Monoclinic MgHfTiO5 from first principles

The starting structure is that of MgTi2O5 (Cmcm), with 1/2 of the Ti replaced by Hf in one ordered arrangement.

Method
PBEsol: plane-wave DFT (GPAW), gave the structure
HSEsol: hybrid DFT (VASP), at the PBEsol geometry
SevenNet-l3i5+D3(BJ): machine-learned potential, relaxed for itself
r2SCAN: meta-GGA DFT (VASP), at the PBEsol geometry

Computing times, on virtual CPUs of a shared server
Method | k-points | One run
PBEsol (GPAW) | 8×8×3 | 7.2 min on 8 CPUs
r2SCAN (VASP) | 8×8×3 | not given
HSEsol (VASP) | 4×4×2 | not given
SevenNet-l3i5+D3(BJ) | n/a | 1.1 s on 1 CPU
One run is the wall time to compute the 16-atom cell from scratch, at fixed geometry with those k-points, plus any analysis of its bands, orbitals and charges, which differs between methods.

Structure
The crystal is monoclinic, C2/m (No. 12), with a = 10.030 Å, b = 3.863 Å, c = 10.173 Å, β = 91.8°. Its sites are O 4i (0.6883, 0, 0.0571), 4i (0.3067, 0, 0.5717), 4i (0.0400, 0, 0.8883), 4i (0.2220, 0, 0.2384), 4i (0.0562, 0, 0.6155); Mg 4i (0.1925, 0, 0.7608); Ti 4i (0.1350, 0, 0.0616); Hf 4i (0.1350, 0, 0.4270). Hf has 6 O at 1.95 to 2.23 Å; Mg has 6 O at 1.98 to 2.27 Å; Ti has 6 O at 1.84 to 2.18 Å.

Properties
Property | Method and value
Band gap (eV) | PBEsol gives 2.97, HSEsol gives 4.50, r2SCAN gives 3.35
Formation energy (eV/atom) | PBEsol gives −3.165, SevenNet-l3i5+D3(BJ) gives −3.185
Volume per atom (Å³) | PBEsol gives 12.31, SevenNet-l3i5+D3(BJ) gives 12.35
Bulk modulus (GPa) | SevenNet-l3i5+D3(BJ) gives 156

In PBEsol the gap is nearly direct; the valence edge is mainly O p; the conduction edge is mainly Ti d. Local-orbital PBE in the program CP2K has no result, as its relaxation didn't settle in 14 steps.

Stability
At 0 K, SevenNet-l3i5+D3(BJ) finds no imaginary vibration in a supercell of 64 atoms.